Relaxed structures: CuGaSe2

Hydrostatic pressure was applied to CuGaSe2. The atoms and the lattice relaxed at each pressure.

CuGaSe2 (I-42d), at 0.5 GPa, relaxed in r2SCAN (VASP):
{"group": "I-42d", "cell": {"a": 5.597, "c": 11.076}, "sites": [["Cu", "4a", 0, 0, 0], ["Ga", "4b", 0, 0, 0.5], ["Se", "8d", 0.2462, 0.75, 0.125]]}

CuGaSe2 (I-42d), at 0.5 GPa, relaxed in PBEsol (VASP):
{"group": "I-42d", "cell": {"a": 5.563, "c": 11.056}, "sites": [["Cu", "4a", 0, 0, 0], ["Ga", "4b", 0, 0, 0.5], ["Se", "8d", 0.2422, 0.75, 0.125]]}

CuGaSe2 (I-42d), at 0.5 GPa, relaxed in LDA (ABINIT):
{"group": "I-42d", "cell": {"a": 5.495, "c": 10.938}, "sites": [["Cu", "4a", 0, 0, 0], ["Ga", "4b", 0, 0, 0.5], ["Se", "8d", 0.2406, 0.75, 0.125]]}

CuGaSe2 (I-42d), at 1 GPa, relaxed in LDA (ABINIT):
{"group": "I-42d", "cell": {"a": 5.484, "c": 10.915}, "sites": [["Cu", "4a", 0, 0, 0], ["Ga", "4b", 0, 0, 0.5], ["Se", "8d", 0.2406, 0.75, 0.125]]}

CuGaSe2 (I-42d), at 2 GPa, relaxed in LDA (ABINIT):
{"group": "I-42d", "cell": {"a": 5.463, "c": 10.872}, "sites": [["Cu", "4a", 0, 0, 0], ["Ga", "4b", 0, 0, 0.5], ["Se", "8d", 0.2405, 0.75, 0.125]]}
